Relaxed structures: Hf2Cu

In Hf2Cu, every Cu atom was replaced by Pd or Au. Each began in the structure of Hf2Cu, and the atoms and the lattice relaxed within its symmetry.

Hf2Pd (I4/mmm), relaxed in PBE (GPAW):
{"group": "I4/mmm", "cell": {"a": 3.289, "c": 10.894}, "sites": [["Hf", "4e", 0, 0, 0.3418], ["Pd", "2a", 0, 0, 0]]}

Hf2Au (I4/mmm), relaxed in PBE (GPAW):
{"group": "I4/mmm", "cell": {"a": 3.253, "c": 11.728}, "sites": [["Au", "2a", 0, 0, 0], ["Hf", "4e", 0, 0, 0.3376]]}

Hf2Pd (I4/mmm), held on the lattice of Hf2Cu, relaxed in PBEsol (our DFT code):
{"group": "I4/mmm", "cell": {"a": 3.14, "c": 10.997}, "sites": [["Hf", "4e", 0, 0, 0.3418], ["Pd", "2a", 0, 0, 0]]}

Hf2Pd (I4/mmm), held on the lattice of Hf2Cu, relaxed in PBE (GPAW):
{"group": "I4/mmm", "cell": {"a": 3.185, "c": 11.193}, "sites": [["Hf", "4e", 0, 0, 0.3416], ["Pd", "2a", 0, 0, 0]]}
